Relaxed structures: In2PSb

Films of In2PSb with (11-20) faces were cut to different thicknesses. Each has the bulk's composition, and bare surfaces. The in-plane lattice was held at the bulk's, and all atoms relaxed.

The (11-20) surface of In2PSb (P3m1), 4.4 Å film, relaxed in PBEsol (Quantum ESPRESSO):
8
Lattice="7.2124 0 0 0 7.5558 0 0 0 15.1838" pbc="T T F"
Sb 1.024 3.896 6.006
P 4.66 6.186 6.492
In 3.534 4.061 7.216
In 7.003 6.006 7.347
In 7.003 2.228 7.837
In 3.534 0.283 7.968
P 4.66 2.408 8.692
Sb 1.024 0.118 9.178

The (11-20) surface of In2PSb (P3m1), 6.6 Å film, relaxed in PBEsol (Quantum ESPRESSO):
12
Lattice="7.2124 0 0 0 7.5558 0 0 0 17.3676" pbc="T T F"
Sb 0.925 3.524 6.098
P 4.547 6.397 6.445
In 6.968 5.917 6.866
In 3.499 4.171 6.981
Sb 1.045 0.078 8.684
P 4.602 2.545 8.684
In 7.202 2.727 8.684
In 3.936 7.521 8.684
In 3.499 4.171 10.386
In 6.968 5.917 10.502
P 4.547 6.397 10.922
Sb 0.925 3.524 11.269

The (11-20) surface of In2PSb (P3m1), 8.7 Å film, relaxed in PBEsol (Quantum ESPRESSO):
16
Lattice="7.2124 0 0 0 7.5558 0 0 0 19.5514" pbc="T T F"
Sb 0.929 3.616 5.954
P 4.536 6.333 6.576
In 6.95 5.868 7.034
In 3.41 4.149 7.124
In 7.152 2.639 8.419
In 3.87 0.001 8.699
P 4.59 2.517 8.686
Sb 1.004 0.062 8.791
Sb 1.004 3.84 10.761
In 3.87 3.779 10.852
P 4.59 6.295 10.865
In 7.152 6.417 11.132
In 3.41 0.372 12.427
In 6.95 2.091 12.517
P 4.536 2.555 12.975
Sb 0.929 7.394 13.597
